Relaxed structures: TiIr3

In TiIr3, a fraction x of the Ir atoms was replaced by Rh. Every composition used one cell of 8 atoms with 6 of these sites, and the atoms and the lattice relaxed.

TiIr3 (Pm-3m), relaxed in optPBE-vdW (VASP):
{"group": "Pm-3m", "cell": {"a": 3.891}, "sites": [["Ir", "3c", 0, 0.5, 0.5], ["Ti", "1a", 0, 0, 0]]}

Ti2Ir5Rh (I4/mmm), relaxed in PBEsol (Quantum ESPRESSO):
{"group": "I4/mmm", "cell": {"a": 5.41, "c": 7.666}, "sites": [["Ir", "2a", 0, 0, 0], ["Ir", "8f", 0.25, 0.25, 0.25], ["Rh", "2b", 0, 0, 0.5], ["Ti", "4c", 0, 0.5, 0]]}

Ti2Ir5Rh (I4/mmm), relaxed in optPBE-vdW (VASP):
{"group": "I4/mmm", "cell": {"a": 5.494, "c": 7.77}, "sites": [["Ir", "2a", 0, 0, 0], ["Ir", "8f", 0.25, 0.25, 0.25], ["Rh", "2b", 0, 0, 0.5], ["Ti", "4c", 0, 0.5, 0]]}

TiIrRh2 (P4/mmm), relaxed in r2SCAN (VASP):
{"group": "P4/mmm", "cell": {"a": 3.828, "c": 3.852}, "sites": [["Ir", "1c", 0.5, 0.5, 0], ["Rh", "2e", 0, 0.5, 0.5], ["Ti", "1a", 0, 0, 0]]}

TiIrRh2 (P4/mmm), relaxed in PBEsol (Quantum ESPRESSO):
{"group": "P4/mmm", "cell": {"a": 3.808, "c": 3.819}, "sites": [["Ir", "1c", 0.5, 0.5, 0], ["Rh", "2e", 0, 0.5, 0.5], ["Ti", "1a", 0, 0, 0]]}

TiIrRh2 (P4/mmm), relaxed in optPBE-vdW (VASP):
{"group": "P4/mmm", "cell": {"a": 3.86, "c": 3.883}, "sites": [["Ir", "1c", 0.5, 0.5, 0], ["Rh", "2e", 0, 0.5, 0.5], ["Ti", "1a", 0, 0, 0]]}

Ti2IrRh5 (I4/mmm), relaxed in PBEsol (Quantum ESPRESSO):
{"group": "I4/mmm", "cell": {"a": 5.381, "c": 7.621}, "sites": [["Ir", "2a", 0, 0, 0], ["Rh", "2b", 0, 0, 0.5], ["Rh", "8f", 0.25, 0.25, 0.25], ["Ti", "4c", 0, 0.5, 0]]}

Ti2IrRh5 (I4/mmm), relaxed in optPBE-vdW (VASP):
{"group": "I4/mmm", "cell": {"a": 5.457, "c": 7.741}, "sites": [["Ir", "2a", 0, 0, 0], ["Rh", "2b", 0, 0, 0.5], ["Rh", "8f", 0.25, 0.25, 0.25], ["Ti", "4c", 0, 0.5, 0]]}

TiRh3 (Pm-3m), relaxed in r2SCAN (VASP):
{"group": "Pm-3m", "cell": {"a": 3.825}, "sites": [["Rh", "3c", 0, 0.5, 0.5], ["Ti", "1a", 0, 0, 0]]}

TiRh3 (Pm-3m), relaxed in optPBE-vdW (VASP):
{"group": "Pm-3m", "cell": {"a": 3.857}, "sites": [["Rh", "3c", 0, 0.5, 0.5], ["Ti", "1a", 0, 0, 0]]}
